Orthorhombic ScNbO4 from first principles

ScNbO4 was modelled from ScTaO4 (Cmmm; itself made from NbO2 by substitution) by replacing Ta by Nb.

The geometry is from PBE (VASP, 520 eV cutoff) under symmetry constraints. Single-point runs followed with the hybrid HSE06 (VASP) and r2SCAN (VASP). Values from the machine-learned potential SevenNet-0 follow a separate relaxation.

Computing times, on virtual CPUs of a shared server
Method | k-points | One run
PBE (VASP) | 5×5×8 | 1.9 min on 1 CPU
r2SCAN (VASP) | 5×5×8 | 7 min on 1 CPU
HSE06 (VASP) | 3×3×5 | 8.1 min on 4 CPUs
SevenNet-0 | n/a | under 1 s on 1 CPU
One run is the wall time to compute the 6-atom cell from scratch, at fixed geometry with those k-points, plus any analysis of its bands, orbitals and charges, which differs between methods.

A machine-learned potential finds that this structure, once disturbed, distorts and gains at least 8 meV per atom. The HSE06 k-mesh misses a band edge, which was reached by a step of 0.29 eV along the PBE bands.

The crystal is orthorhombic (Cmmm). Its primitive cell in extended XYZ format, in Å:
6
Lattice="4.8192 0.0024 0 -0.1529 4.8168 0 0 0 3.1358" pbc="T T T"
O 3.258 1.514 0
O 0.966 0.998 1.568
O 1.408 3.306 0
O 3.7 3.822 1.568
Sc 0 0 0
Nb 2.333 2.41 1.568

Sc has 6 O at 2.09 to 2.17 Å; Nb has 6 O at 1.97 to 2.03 Å.

At 0 K, SevenNet-0 finds it unstable, with imaginary vibration at the zone centre (down to 89i cm⁻¹).

Property | Method and value
Band gap (eV) | PBE gives 2.11, HSE06 gives 3.49, r2SCAN gives 2.50
Formation energy (eV/atom) | PBE gives −3.057, SevenNet-0 gives −3.002
Volume per atom (Å³) | PBE gives 12.13, SevenNet-0 gives 12.34
Bulk modulus (GPa) | SevenNet-0 gives 178
Harmonic-mean electron mass (m_e) | PBE gives 0.864
Harmonic-mean hole mass (m_e) | PBE gives 2.19

In PBE the gap is indirect; the valence edge is mainly O p; the conduction edge is mainly Nb d.